Relaxed structures: Al4Sb3Bi

In Al4Sb3Bi, a fraction x of the Sb atoms was replaced by As. Every composition used one cell of 16 atoms with 6 of these sites, and the atoms and the lattice relaxed.

Al4As3Bi (P-4m2), relaxed in PBE (VASP):
{"group": "P-4m2", "cell": {"a": 4.17, "c": 11.817}, "sites": [["Al", "2g", 0, 0.5, 0.1452], ["Al", "2g", 0, 0.5, 0.6179], ["As", "1c", 0.5, 0.5, 0.5], ["As", "2e", 0, 0, 0.2639], ["Bi", "1b", 0.5, 0.5, 0]]}
